Relaxed structures: NbWSe4

In NbWSe4, one W atom in 4 was replaced by V, Sb or Bi. All runs used one cell of 24 atoms, in which the atoms and the lattice relaxed.

V substituting for W in NbWSe4 (P-6m2), 1 in 4, relaxed in r2SCAN+D3(BJ):
{"group": "P-6m2", "cell": {"a": 6.767, "c": 12.854}, "sites": [["Nb", "1c", "1/3", "2/3", 0], ["Nb", "3j", 0.3344, 0.1672, 0], ["Se", "2g", 0, 0, 0.1307], ["Se", "2h", "1/3", "2/3", 0.3735], ["Se", "6n", 0.0001, 0.5001, 0.1315], ["Se", "6n", 0.3284, 0.1642, 0.3756], ["V", "1b", 0, 0, 0.5], ["W", "3k", 0.5002, 0.0004, 0.5]]}

Sb substituting for W in NbWSe4 (P-6m2), 1 in 4, relaxed in r2SCAN+D3(BJ):
{"group": "P-6m2", "cell": {"a": 6.942, "c": 12.793}, "sites": [["Nb", "1c", "1/3", "2/3", 0], ["Nb", "3j", 0.3452, 0.1726, 0], ["Sb", "1b", 0, 0, 0.5], ["Se", "2g", 0, 0, 0.1256], ["Se", "2h", "1/3", "2/3", 0.3768], ["Se", "6n", 0.0025, 0.5012, 0.1306], ["Se", "6n", 0.3543, 0.1772, 0.3704], ["W", "3k", 0.5041, 0.0081, 0.5]]}

Bi substituting for W in NbWSe4 (P-6m2), 1 in 4, relaxed in r2SCAN+D3(BJ):
{"group": "P-6m2", "cell": {"a": 6.979, "c": 12.777}, "sites": [["Bi", "1b", 0, 0, 0.5], ["Nb", "1c", "1/3", "2/3", 0], ["Nb", "3j", 0.3455, 0.1728, 0], ["Se", "2g", 0, 0, 0.1254], ["Se", "2h", "1/3", "2/3", 0.3781], ["Se", "6n", 0.0026, 0.5013, 0.1303], ["Se", "6n", 0.3628, 0.1814, 0.3677], ["W", "3k", 0.5064, 0.0127, 0.5]]}
